Crystal record: Mn2HgGe (Pmmm)

The starting structure is that of TiAl (P4/mmm), with Ti replaced by Mn and Al replaced by equal parts of Hg and Ge in one ordered arrangement.

We optimised the atoms and lattice with plane-wave PBE in our DFT code, keeping the symmetry. We then ran r2SCAN (VASP) on the result. For comparison we relaxed it with the machine-learned potential PET-OMat-S.

Computing times, on virtual CPUs of a shared Intel Xeon (Granite Rapids) server
Method | k-points | One run
PBE (our DFT code) | 12×10×6 | 2.4 min on 1 CPU
r2SCAN (VASP) | 12×10×6 | not given
PET-OMat-S | n/a | under 1 s on 1 CPU
One run is the wall time to compute the 4-atom cell from scratch, at fixed geometry with those k-points, plus any analysis of its bands, orbitals and charges, which differs between methods.

A machine-learned potential finds that this structure, once disturbed, distorts and gains at least 25 meV per atom. The density of states is a broadened average over interpolated bands, and can be 20% or more from the value at the Fermi level itself. The formation energy's elemental references include antiferromagnetic fcc Mn. Bulk Mn2HgGe was computed with parallel spins. At its relaxed geometry under PBE, the lower of two antiparallel starts ends about 40 meV per magnetic atom higher, and no other order was tried.

data_Mn2HgGe
_symmetry_space_group_name_H-M 'Pmmm'
_symmetry_Int_Tables_number 47
_cell_length_a 2.885
_cell_length_b 3.417
_cell_length_c 6.413
_cell_angle_alpha 90
_cell_angle_beta 90
_cell_angle_gamma 90
loop_
_atom_site_label
_atom_site_fract_x
_atom_site_fract_y
_atom_site_fract_z
Mn1 0.5 0.5 0.2894
Ge1 0 0 0.5
Hg1 0 0 0

At 0 K, PBE finds no imaginary vibration at the zone centre, though PET-OMat-S finds it unstable against strain. In PBE it is unstable against its elements.

Formation energy (eV/atom): PBE gives 0.213, PET-OMat-S gives 0.193
Spin moment per atom (μB): PBE gives 1.49, r2SCAN gives 1.79
Volume per atom (Å³): PBE gives 15.80, PET-OMat-S gives 15.78
Density of states at E_F (states/eV per atom): PBE gives 0.72, r2SCAN gives 0.67
Highest phonon at Γ (cm⁻¹): PBE gives 219, PET-OMat-S gives 219

It has no band gap in PBE, and the states at the Fermi level are mainly Mn d.